Relaxed structures: TaN

In TaN, one Ta atom in 18 was replaced by K, As or Ba. All runs used one cell of 36 atoms, in which the atoms and the lattice relaxed.

K substituting for Ta in TaN (P-6m2), 1 in 18, relaxed in r2SCAN:
{"group": "R3m", "cell": {"a": 8.882, "c": 17.302}, "sites": [["K", "3a", 0, 0, 0.4995], ["N", "9b", 0.0932, 0.5466, 0.078], ["N", "9b", 0.0939, 0.547, 0.255], ["N", "9b", 0.1093, 0.5547, 0.9158], ["N", "9b", 0.11, 0.555, 0.4167], ["N", "9b", 0.1101, 0.5551, 0.7516], ["N", "9b", 0.111, 0.2219, 0.9162], ["Ta", "3a", 0, 0, 0.0007], ["Ta", "3a", 0, 0, 0.1676], ["Ta", "3a", 0, 0, 0.3345], ["Ta", "3a", 0, 0, 0.6649], ["Ta", "3a", 0, 0, 0.8327], ["Ta", "18c", 0.0012, 0.3294, 0.8333], ["Ta", "18c", 0.0016, 0.3335, 0.6667]]}

K substituting for Ta in TaN (P-6m2), 1 in 18, relaxed in PBEsol:
{"group": "R3m", "cell": {"a": 8.84, "c": 17.212}, "sites": [["K", "3a", 0, 0, 0.4994], ["N", "9b", 0.0934, 0.5467, 0.0781], ["N", "9b", 0.0944, 0.5472, 0.2549], ["N", "9b", 0.1098, 0.5549, 0.916], ["N", "9b", 0.1103, 0.5552, 0.4165], ["N", "9b", 0.1106, 0.5553, 0.7514], ["N", "9b", 0.1108, 0.2216, 0.9163], ["Ta", "3a", 0, 0, 0.0008], ["Ta", "3a", 0, 0, 0.1676], ["Ta", "3a", 0, 0, 0.3346], ["Ta", "3a", 0, 0, 0.6648], ["Ta", "3a", 0, 0, 0.8327], ["Ta", "18c", 0.0008, 0.3298, 0.8334], ["Ta", "18c", 0.0017, 0.3336, 0.6667]]}

K substituting for Ta in TaN (P-6m2), 1 in 18, relaxed in HSE06:
{"group": "R3m", "cell": {"a": 8.855, "c": 17.251}, "sites": [["K", "3a", 0, 0, 0.4995], ["N", "9b", 0.0937, 0.5469, 0.0779], ["N", "9b", 0.0944, 0.5472, 0.255], ["N", "9b", 0.1087, 0.5543, 0.9156], ["N", "9b", 0.1096, 0.5548, 0.7519], ["N", "9b", 0.1102, 0.5551, 0.4167], ["N", "9b", 0.1109, 0.2218, 0.9162], ["Ta", "3a", 0, 0, 0.0009], ["Ta", "3a", 0, 0, 0.1676], ["Ta", "3a", 0, 0, 0.3345], ["Ta", "3a", 0, 0, 0.6647], ["Ta", "3a", 0, 0, 0.8328], ["Ta", "18c", 0.0011, 0.3285, 0.8333], ["Ta", "18c", 0.0016, 0.3334, 0.6667]]}

As substituting for Ta in TaN (P-6m2), 1 in 18, relaxed in r2SCAN:
{"group": "R3m", "cell": {"a": 8.808, "c": 17.382}, "sites": [["As", "3a", 0, 0, 0.8334], ["N", "9b", 0.0977, 0.5489, 0.5894], ["N", "9b", 0.098, 0.549, 0.4105], ["N", "9b", 0.1099, 0.555, 0.2491], ["N", "9b", 0.11, 0.555, 0.7511], ["N", "9b", 0.1107, 0.5553, 0.0846], ["N", "9b", 0.1111, 0.5555, 0.9153], ["Ta", "3a", 0, 0, 0.1663], ["Ta", "3a", 0, 0, 0.3335], ["Ta", "3a", 0, 0, 0.5004], ["Ta", "3a", 0, 0, 0.6674], ["Ta", "3a", 0, 0, 0.9991], ["Ta", "18c", 0.0013, 0.3317, 0.8333], ["Ta", "18c", 0.0013, 0.3339, 0]]}

As substituting for Ta in TaN (P-6m2), 1 in 18, relaxed in PBEsol:
{"group": "R3m", "cell": {"a": 8.771, "c": 17.291}, "sites": [["As", "3a", 0, 0, 0.8334], ["N", "9b", 0.0984, 0.5492, 0.5891], ["N", "9b", 0.0985, 0.5492, 0.4108], ["N", "9b", 0.1101, 0.5551, 0.7509], ["N", "9b", 0.1104, 0.5552, 0.2494], ["N", "9b", 0.1111, 0.2222, 0.4177], ["N", "9b", 0.1111, 0.2222, 0.2487], ["Ta", "3a", 0, 0, 0.1663], ["Ta", "3a", 0, 0, 0.3334], ["Ta", "3a", 0, 0, 0.5004], ["Ta", "3a", 0, 0, 0.6675], ["Ta", "3a", 0, 0, 0.9991], ["Ta", "18c", 0.0009, 0.3314, 0.8333], ["Ta", "18c", 0.0013, 0.334, 0]]}

As substituting for Ta in TaN (P-6m2), 1 in 18, relaxed in HSE06:
{"group": "R3m", "cell": {"a": 8.779, "c": 17.323}, "sites": [["As", "3a", 0, 0, 0.8335], ["N", "9b", 0.0986, 0.5493, 0.5892], ["N", "9b", 0.0987, 0.5493, 0.4107], ["N", "9b", 0.1099, 0.555, 0.2491], ["N", "9b", 0.11, 0.555, 0.7511], ["N", "9b", 0.1106, 0.5553, 0.0846], ["N", "9b", 0.111, 0.5555, 0.9153], ["Ta", "3a", 0, 0, 0.1663], ["Ta", "3a", 0, 0, 0.3335], ["Ta", "3a", 0, 0, 0.5004], ["Ta", "3a", 0, 0, 0.6674], ["Ta", "3a", 0, 0, 0.9992], ["Ta", "18c", 0.0013, 0.3338, 0], ["Ta", "18c", 0.0013, 0.3316, 0.8333]]}

Ba substituting for Ta in TaN (P-6m2), 1 in 18, relaxed in r2SCAN:
{"group": "R3m", "cell": {"a": 8.924, "c": 17.448}, "sites": [["Ba", "3a", 0, 0, 0.4991], ["N", "9b", 0.089, 0.5445, 0.0759], ["N", "9b", 0.0906, 0.5453, 0.257], ["N", "9b", 0.1095, 0.5548, 0.417], ["N", "9b", 0.1096, 0.5548, 0.9152], ["N", "9b", 0.1107, 0.2213, 0.9166], ["N", "9b", 0.111, 0.2221, 0.0847], ["Ta", "3a", 0, 0, 0.0009], ["Ta", "3a", 0, 0, 0.1669], ["Ta", "3a", 0, 0, 0.3304], ["Ta", "3a", 0, 0, 0.6683], ["Ta", "3a", 0, 0, 0.8334], ["Ta", "18c", 0.0022, 0.3343, 0.6668], ["Ta", "18c", 0.0032, 0.3412, 0.5001]]}

Ba substituting for Ta in TaN (P-6m2), 1 in 18, relaxed in PBEsol:
{"group": "R3m", "cell": {"a": 8.881, "c": 17.35}, "sites": [["Ba", "3a", 0, 0, 0.4992], ["N", "9b", 0.0891, 0.5445, 0.0763], ["N", "9b", 0.0907, 0.5454, 0.2567], ["N", "9b", 0.1097, 0.5548, 0.4169], ["N", "9b", 0.1102, 0.5551, 0.9155], ["N", "9b", 0.1106, 0.2212, 0.9166], ["N", "9b", 0.1108, 0.2217, 0.0845], ["Ta", "3a", 0, 0, 0.0008], ["Ta", "3a", 0, 0, 0.1669], ["Ta", "3a", 0, 0, 0.3308], ["Ta", "3a", 0, 0, 0.6681], ["Ta", "3a", 0, 0, 0.8333], ["Ta", "18c", 0.0022, 0.3345, 0.6668], ["Ta", "18c", 0.0029, 0.3403, 0.5001]]}

Ba substituting for Ta in TaN (P-6m2), 1 in 18, relaxed in HSE06:
{"group": "R3m", "cell": {"a": 8.895, "c": 17.384}, "sites": [["Ba", "3a", 0, 0, 0.8325], ["N", "9b", 0.0894, 0.5447, 0.4096], ["N", "9b", 0.0907, 0.5454, 0.5901], ["N", "9b", 0.1096, 0.5548, 0.2485], ["N", "9b", 0.1096, 0.5548, 0.7504], ["N", "9b", 0.1107, 0.2214, 0.2499], ["N", "9b", 0.1111, 0.2222, 0.4181], ["Ta", "3a", 0, 0, 0.0014], ["Ta", "3a", 0, 0, 0.1667], ["Ta", "3a", 0, 0, 0.3341], ["Ta", "3a", 0, 0, 0.5002], ["Ta", "3a", 0, 0, 0.6641], ["Ta", "18c", 0.0021, 0.3342, 0.0001], ["Ta", "18c", 0.0035, 0.3411, 0.8334]]}
